Y2Fe15Al2 (R-3m)

The starting structure is that of Sm2Fe15Al2 (R-3m), with Sm replaced by Y.

VASP relaxed the atoms and the lattice in PBE, with PBE PAW potentials (Al, Fe_pv, Y_sv), a 520 eV cutoff, Gaussian smearing of 0.1 eV and 4×4×4 k-points along the computed cell's own vectors. The spins are collinear and spin–orbit coupling is left out, so no moment has an orbital part. An atom's moment is the part within a sphere round it, so the atoms' moments needn't add up to the cell's. In a test, such moments on V to Ni lay typically 0.2 to 0.4 μB from measured ordered moments.

Computing times, on virtual CPUs of a shared server
Method | k-points | Work | Runs | Total CPU time
PBE (VASP) | 4×4×4 | 1 cell of 19 atoms, relaxed | 3 | 77 min
A total includes any relaxation, mostly from another method's geometry, and further runs for band edges, spin states, other properties or references, whose cells and meshes can differ.

The PBE formation energy is against the pure elements, each relaxed by the same method, and has no fitted corrections. In a test on known compounds, such values lay typically 0.05 eV per atom from measured enthalpies, and over 0.18 in one case of ten. It doesn't show whether the crystal is stable against other compounds.

Net spin moment of the 19-atom cell: PBE gives 27.66 μB
Formation energy: PBE gives −0.095 eV/atom
Volume: PBE gives 13.30 Å³ per atom

In PBE the state given has antiparallel spins that don't cancel, and no gap or one of under 0.1 eV. Its spins started with sizes of 3 μB on Fe. The crystal was relaxed from a start with parallel spins. No other order was tried, so the true one is left open. The relaxation kept the symmetry of the atoms and their starting spins. Any distortions of under 0.02 Å were then averaged out.

The crystal is trigonal (R-3m). Its 19-atom cell in extended XYZ format, in Å:
19
Lattice="4.1784 2.4124 4.1785 -4.1784 2.4124 4.1785 0 -4.8248 4.1785" pbc="T T T"
Al 0 0 11.26
Al 0 0 1.276
Fe -2.089 1.206 2.089
Fe 0 -2.412 2.089
Fe 2.089 1.206 2.089
Fe 1.254 -2.654 4.178
Fe 1.671 2.412 4.178
Fe -2.925 0.241 4.178
Fe -1.671 2.412 4.178
Fe -1.254 -2.654 4.178
Fe 2.925 0.241 4.178
Fe -2.089 1.206 6.363
Fe 0 -2.412 6.363
Fe 2.089 1.206 6.363
Fe 2.089 -1.206 6.173
Fe 0 2.412 6.173
Fe -2.089 -1.206 6.173
Y 0 0 8.186
Y 0 0 4.35

Spin moments in μB, in the same order of atoms:
PBE: −0.07 −0.07 1.66 1.66 1.66 2.18 2.18 2.18 2.18 2.18 2.18 1.89 1.89 1.89 1.89 1.89 1.89 −0.35 −0.35